Relaxed structures: Rb2KFeF6

In Rb2KFeF6, every Fe atom was replaced by V or Cr. Each began in the structure of Rb2KFeF6, and the atoms and the lattice relaxed within its symmetry.

Rb2KVF6 (Fm-3m), spin-polarized, relaxed in PBEsol (VASP):
{"group": "Fm-3m", "cell": {"a": 8.845}, "sites": [["F", "24e", 0, 0, 0.2188], ["K", "4b", 0, 0, 0.5], ["Rb", "8c", 0.25, 0.25, 0.25], ["V", "4a", 0, 0, 0]]}
